Computed properties of Ag3GeS4 (I-42m)

The starting structure is a calculated one from the Open Quantum Materials Database.

Structure relaxed by r2SCAN in a DFT program. Relaxed separately: the hybrid HSE06 and PBEsol.

Computing times, on virtual CPUs of a shared AMD EPYC server
Method | k-points | One run
r2SCAN | 9×9×9 | 2 min on 1 CPU
PBEsol | 9×9×9 | 85 s on 1 CPU
r2SCAN+SOC | 9×9×9 | 2.2 min on 2 CPUs
HSE06 | 7×7×7 | 64 s on 8 CPUs
One run is the wall time to compute the 8-atom cell from scratch, at fixed geometry with those k-points, plus any analysis of its bands, orbitals and charges, which differs between methods.

The formation energy's elemental references include the S8 molecule. The resistivity is only the part that phonons cause in a perfect, ordered crystal, by the Boltzmann equation with harmonic phonons and no thermal expansion. In tests, half of 74 compounds measured 1.1 to 2 times r2SCAN's value, or 1.2 to 2.1 times PBEsol's, in part from their defects. A quarter measured more, carbides often several times as much, and a few about a third less than was computed. With a mean free path under about 3 nm a real metal's resistivity begins to saturate. That is left out, and may be why PBEsol puts titanium's and vanadium's about 25% high. Vanadium's is 60% high in r2SCAN, which makes its coupling too strong. The mean over directions is the inverse of the mean conductivity, and is near a polycrystal's value. HSE06 tends to make a metal's bands too wide and its moments too large, so a GGA is often nearer to measurement.

Property | r2SCAN | HSE06 | PBEsol
Formation energy (eV/atom) | −0.247 | −0.194 | −0.182
Volume per atom (Å³) | 22.37 | 22.62 | 21.59
Resistivity from phonons at 300 K (mean over directions), in μΩ cm | 181 | n/a | 135
Bulk modulus (GPa) | n/a | 58 | 69

It has no band gap in r2SCAN, and the states at the Fermi level are mainly S p and Ag d. It has none in HSE06 either.

At 0 K, r2SCAN finds no imaginary vibration in a supercell of 64 atoms.

Tetragonal, I-42m (No. 121), with a = 5.658 Å, c = 11.181 Å
S 8i (0.273, 0.273, 0.1155)
Ge 2b (0, 0, 1/2)
Ag 2a (0, 0, 0), 4d (0, 1/2, 1/4)